Crystal record: Ca3Mn2CoRu3As6 (F222)

This crystal was modelled from CaMnRuP2 (I-4m2) by replacing 33.3% of the Mn by Co in an ordered pattern, then replacing P by As.

Method
The geometry is from PBEsol (VASP, 500 eV cutoff) under symmetry constraints. Values from the machine-learned potential MACE-MPA-0 follow a separate relaxation.

Computing times, on virtual CPUs of a shared Intel Xeon server
Method | k-points | One run
PBEsol (VASP) | 6×6×6 | not given
r2SCAN (VASP) | 6×6×6 | not given
MACE-MPA-0 | n/a | under 1 s on 1 CPU
PBEsol+DMFT (w2dynamics) | 8×8×8 | 24 min on 16 CPUs
One run is the wall time to compute the 15-atom cell from scratch, at fixed geometry with those k-points, plus any analysis of its bands, orbitals and charges, which differs between methods. DMFT's k-points and times are for primitive cells, which can have fewer atoms, and one run covers its bands and all the iterations of its loop.

The formation energy's elemental references include antiferromagnetic fcc Mn. The density of states is a broadened average over interpolated bands, and can be 20% or more from the value at the Fermi level itself. The spins were started parallel, and another order may lie lower.

Structure
Orthorhombic, F222 (No. 22), with a = 5.688 Å, b = 10.517 Å, c = 17.130 Å
As 16k (0.003, 0.1302, 0.3325), 8f (0, 0.1271, 0)
Ca 8g (0, 0, 0.1676), 4b (0, 0, 1/2)
Co 4c (1/4, 1/4, 1/4)
Mn 8h (1/4, 1/4, 0.5839)
Ru 4d (1/4, 1/4, 3/4), 8h (1/4, 1/4, 0.0826)

Properties
Property | PBEsol | MACE-MPA-0
Formation energy (eV/atom) | −0.589 | −0.588
Spin moment per atom (μB) | 0.22 | n/a
Volume per atom (Å³) | 17.08 | 17.98
Bulk modulus (GPa) | n/a | 65
Density of states within 0.4 eV of E_F (states/eV per atom) | 0.59 | n/a

It has no band gap in PBEsol, and the states at the Fermi level are mainly Mn d and Ru d. Dynamical mean-field theory (PBEsol+DMFT in w2dynamics; U = 7.3 eV and J = 0.88 eV on Co d; U = 6 eV and J = 0.76 eV on Mn d; U = 4.7 eV and J = 0.62 eV on Ru d; a static U of 2 eV on As p) describes the paramagnet at 600 K. Such results depend on U and J, and some true Mott insulators stay metals. The paramagnet is a metal whose quasiparticles are damped, so its mass enhancement is rough. It has a mass enhancement of 3.1 and unscreened d moments of up to 1.9 μB.

Stability
At 0 K, MACE-MPA-0 finds no imaginary vibration in a supercell of 60 atoms.